Cubic Nb6TeS from first principles

This crystal was built from Nb3Te (Pm-3n) by making a 2 + 2 superlattice of Te and S (111) planes.

Our DFT code relaxed the cell in r2SCAN, with our DFT code's soft PAW datasets, plane waves to 500 eV, Gaussian smearing of 0.1 eV. A copy was also relaxed with the hybrid HSE06 (our DFT code), PBEsol (our DFT code) and the machine-learned potential PET-OMAD-S.

Computing times, on virtual CPUs of a shared Intel Xeon server
Method | k-points | One run
r2SCAN (our DFT code) | 7×7×7 | 2.9 min on 2 CPUs
PBEsol (our DFT code) | 7×7×7 | 2.6 min on 1 CPU
OFR2 (VASP) | 7×7×7 | not given
r2SCAN+SOC (our DFT code) | 7×7×7 | 2.2 min on 6 CPUs
HSE06 (our DFT code) | 7×7×7 | 2.4 min on 16 CPUs
PET-OMAD-S | n/a | under 1 s on 1 CPU
One run is the wall time to compute the 16-atom cell from scratch, at fixed geometry with those k-points, plus any analysis of its bands, orbitals and charges, which differs between methods.

The formation energy's elemental references include the S8 molecule. HSE06 tends to make a metal's bands too wide and its moments too large, so a GGA is often nearer to measurement. The density of states is a broadened average over interpolated bands, and can be 20% or more from the value at the Fermi level itself.

The crystal is cubic (F4132). Its primitive cell in extended XYZ format, in Å:
16
Lattice="-7.3045 0 0 -3.6522 2.1086 -5.9641 0 -4.2172 -5.9641" pbc="T T T"
Nb -6.422 -2.618 -3.778
Nb -6.361 1.564 -6.659
Nb -8.248 -1.635 -11.183
Nb -0.882 -1.528 -2.237
Nb -1.765 -2.109 -5.219
Nb -5.54 0 -2.237
Nb -5.478 -2.144 -9.742
Nb -9.131 0.036 -6.659
Nb -4.596 -0.474 -5.219
Nb -8.187 -2.689 -8.201
Nb -2.708 0.545 -3.778
Nb -6.422 -1.599 -6.659
S 0 0 0
S -7.304 0 -4.473
Te -3.652 -2.109 -2.982
Te -3.652 -2.109 -7.455

Method | Formation energy (eV/atom) | Volume per atom (Å³) | Bulk modulus (GPa) | Density of states within 0.4 eV of E_F (states/eV per atom)
r2SCAN | −0.213 | 17.22 | n/a | 0.56
HSE06 | −0.256 | 16.90 | n/a | 0.47
PBEsol | −0.240 | 16.77 | n/a | 0.59
PET-OMAD-S | −0.220 | 16.88 | 167 | n/a

It has no band gap in r2SCAN, and the states at the Fermi level are mainly Nb d. It has none in HSE06 either.

At 0 K, PET-OMAD-S finds no imaginary vibration at the zone centre.